Relaxed structures: CaMoO4

In CaMoO4, one Mo atom in 4 was replaced by Ni, Zn or Ga. All runs used one cell of 24 atoms, in which the atoms and the lattice relaxed.

Ni substituting for Mo in CaMoO4 (I41/a), 1 in 4, spin-polarized, relaxed in r2SCAN (VASP):
24
Lattice="-2.6092 2.6103 5.7352 2.6092 -2.6103 5.7352 5.2194 5.2216 0" pbc="T T T"
O 3.932 3.399 0.868
O 1.339 1.896 1.021
Mo 2.609 0 2.889
Ca 0 2.611 2.941
O 3.353 3.854 3.625
O 1.828 1.256 3.878
O 4.481 1.266 4.737
O 5.957 3.956 4.737
O -0.775 1.333 4.832
O 0.775 3.888 4.832
Ca 2.597 -2.595 5.74
Mo -0.012 0.015 5.729
Ca 2.622 2.596 5.74
Mo 0.012 5.206 5.729
O 3.897 4.434 6.603
O 1.271 0.715 6.757
O -1.258 1.836 7.635
O 1.259 3.386 7.635
O 3.856 1.867 7.813
O 6.582 3.355 7.813
Ca 2.61 5.221 8.522
Ni 5.219 2.611 8.593
O 4.476 3.979 9.36
O 0.781 1.355 9.614

Zn substituting for Mo in CaMoO4 (I41/a), 1 in 4, spin-polarized, relaxed in r2SCAN (VASP):
24
Lattice="-2.6313 2.6232 5.7611 2.6313 -2.6232 5.7611 5.2731 5.2569 0" pbc="T T T"
O 3.97 3.45 0.935
O 1.41 1.941 1.024
Ca 0.003 2.626 2.949
Zn 2.639 5.254 2.887
O 3.49 3.807 3.843
O 1.879 1.274 3.867
O 4.591 1.228 4.731
O 5.95 4.034 4.731
O -0.823 1.317 4.836
O 0.829 3.935 4.836
Ca 2.604 -2.567 5.755
Ca 2.664 2.572 5.755
Mo 0.077 5.242 5.769
Mo 5.201 5.266 5.769
O 3.939 4.435 6.696
O 1.227 0.687 6.785
O 3.845 1.76 7.672
O -1.275 1.87 7.654
O 1.281 3.382 7.654
O 6.696 3.502 7.672
Mo 0.003 2.626 8.637
Ca 2.639 5.254 8.577
O 0.758 1.354 9.628
O 4.42 4.078 9.604

Ga substituting for Mo in CaMoO4 (I41/a), 1 in 4, spin-polarized, relaxed in r2SCAN (VASP):
24
Lattice="-2.6166 2.6173 5.7305 2.6166 -2.6173 5.7305 5.2348 5.2363 0" pbc="T T T"
O 1.376 1.873 0.994
O 3.9 3.437 0.954
Ca 0 2.618 2.901
Ga 2.618 5.236 2.89
O 1.843 1.269 3.843
O 3.455 3.869 3.813
O 4.482 1.245 4.726
O 5.986 3.992 4.726
O -0.817 1.283 4.787
O 0.818 3.953 4.787
Ca 2.651 2.597 5.721
Ca 7.817 2.64 5.721
Mo 0.032 5.237 5.729
Mo 5.204 5.235 5.729
O 1.242 0.746 6.725
O 3.952 4.418 6.685
O -1.273 1.848 7.614
O 1.274 3.388 7.614
O 3.878 1.786 7.651
O 6.59 3.451 7.651
Mo 0 2.618 8.591
Ca 2.618 5.236 8.565
O 4.397 3.985 9.544
O 0.774 1.349 9.573
